Computed properties of MgCd3SeTe3 (Cm)

The starting structure is that of CdTe (P6_3mc), with 1/4 of the Cd replaced by Mg and 1/4 of the Te replaced by Se in one ordered arrangement.

Structure relaxed by r2SCAN in our DFT code. Also run on that structure: the hybrid HSE06 (VASP). Relaxed separately: PBEsol (our DFT code).

Computing times, on virtual CPUs of a shared AMD EPYC server
Method | k-points | One run
r2SCAN (our DFT code) | 6×4×6 | 2.3 min on 1 CPU
r2SCAN (VASP) | 6×4×6 | not given
PBEsol (our DFT code) | 6×4×6 | 2 min on 1 CPU
mBJ (VASP) | 6×4×6 | not given
r2SCAN-L (VASP) | 6×4×6 | not given
M11 (VASP) | 3×2×3 | not given
HSE06 (VASP) | 3×2×3 | not given
One run is the wall time to compute the 8-atom cell from scratch, at fixed geometry with those k-points, plus any analysis of its bands, orbitals and charges, which differs between methods.

Spin-orbit coupling is left out of the properties listed below, though the crystal holds Te.

data_MgCd3SeTe3
_symmetry_space_group_name_H-M 'Cm'
_symmetry_Int_Tables_number 8
_cell_length_a 16.806
_cell_length_b 4.554
_cell_length_c 7.852
_cell_angle_alpha 90
_cell_angle_beta 117.84
_cell_angle_gamma 90
loop_
_atom_site_label
_atom_site_fract_x
_atom_site_fract_y
_atom_site_fract_z
Mg1 0.499 0 0.168
Se1 0.1883 0 0.8553
Cd1 0.0077 0 0.6699
Cd2 0.7432 0 0.0668
Cd3 0.2501 0 0.5955
Te1 0.9347 0 0.2638
Te2 0.6858 0 0.3552
Te3 0.4411 0 0.7754

Mg has 4 Te at 2.77 to 2.78 Å.

At 0 K, r2SCAN finds no imaginary vibration at the zone centre.

Property | r2SCAN | HSE06 | PBEsol
Band gap (eV) | 1.25 | 1.64 | 0.73
Formation energy (eV/atom) | −0.727 | n/a | −0.526
Volume per atom (Å³) | 33.21 | n/a | 32.36
Bulk modulus (GPa) | n/a | n/a | 42
Harmonic-mean electron mass (m_e) | 0.125 | n/a | 0.082
Harmonic-mean hole mass (m_e) | 0.34 | n/a | 0.26

In r2SCAN the gap is direct; the valence edge is mainly Te p. M11 typically makes a semiconductor's gap 4.2 eV too wide. The hybrid M11 in the program VASP disagrees on the band gap, giving 6.04 eV.